Relaxed structures: NaLiNb2O6

Biaxial strain was applied to NaLiNb2O6 in the (11-20) plane. Positive strain is tensile. Indices refer to the conventional cell of the ordered crystal (R3). The atoms and the rest of the lattice relaxed, so that the only stress is the imposed one.

NaLiNb2O6 (R3), -1.6% biaxial strain in the (11-20) plane, relaxed in PBE (Quantum ESPRESSO):
10
Lattice="3.9788 -2.7445 2.7089 0.3022 -5.5198 -0.0318 3.9917 -2.7751 -2.7588" pbc="T T T"
O 4.739 -6.772 -1.73
O 4.518 -4.116 -1.228
O 2.33 -5.782 -0.475
Na 6.107 -8.148 -0.037
Nb 0.311 -5.472 -0.034
Nb 4.16 -5.522 -0.014
Li 1.771 -2.352 0.044
O 6.175 -5.724 0.498
O 3.953 -7.376 1.004
O 3.931 -4.556 1.566

NaLiNb2O6 (R3), -0.8% biaxial strain in the (11-20) plane, relaxed in PBE (Quantum ESPRESSO):
10
Lattice="4.014 -2.7741 2.7023 0.3046 -5.5647 -0.017 4.0213 -2.7903 -2.7296" pbc="T T T"
O 4.776 -6.84 -1.678
O 4.557 -4.159 -1.205
O 2.359 -5.818 -0.444
Nb 8.333 -11.09 -0.045
Na 6.15 -8.205 -0.021
Nb 4.185 -5.572 -0.008
Li 1.772 -2.363 0.022
O 6.232 -5.764 0.525
O 3.997 -7.433 1.031
O 3.979 -4.593 1.578

NaLiNb2O6 (R3), +0.8% biaxial strain in the (11-20) plane, relaxed in PBE (Quantum ESPRESSO):
10
Lattice="4.0867 -2.8379 2.705 0.3096 -5.6544 0.023 4.0782 -2.8163 -2.6697" pbc="T T T"
O 4.844 -6.986 -1.551
O 4.632 -4.247 -1.151
O 2.417 -5.9 -0.375
Na 6.238 -8.324 0.032
Nb 4.241 -5.669 0.013
Nb 8.127 -5.634 0.032
Li 1.781 -2.36 -0.023
O 6.344 -5.848 0.593
O 4.083 -7.544 1.116
O 4.07 -4.668 1.615

NaLiNb2O6 (R3), +1.6% biaxial strain in the (11-20) plane, relaxed in PBE (Quantum ESPRESSO):
10
Lattice="4.1234 -2.875 2.7177 0.312 -5.6993 0.0548 4.1063 -2.824 -2.6378" pbc="T T T"
O 4.873 -7.069 -1.462
O 4.67 -4.294 -1.116
O 2.447 -5.944 -0.331
Nb 4.272 -5.717 0.032
Li 1.797 -2.335 -0.048
Na 6.284 -8.386 0.076
Nb 8.173 -5.691 0.07
O 6.398 -5.895 0.639
O 4.119 -7.598 1.187
O 4.116 -4.705 1.647

NaLiNb2O6 (R3), +1.6% biaxial strain in the (11-20) plane, other dimensions held, relaxed in PBE (Quantum ESPRESSO):
10
Lattice="4.1149 -2.8495 2.7004 0.312 -5.6993 0 4.1149 -2.8495 -2.7004" pbc="T T T"
O 4.857 -7.075 -1.581
O 4.669 -4.307 -1.197
O 2.445 -5.951 -0.389
Na 6.284 -8.39 -0.01
Nb 4.27 -5.715 -0.006
Nb 8.19 -5.675 0.01
Li 1.779 -2.342 -0.035
O 6.4 -5.896 0.529
O 4.142 -7.586 1.099
O 4.114 -4.697 1.579
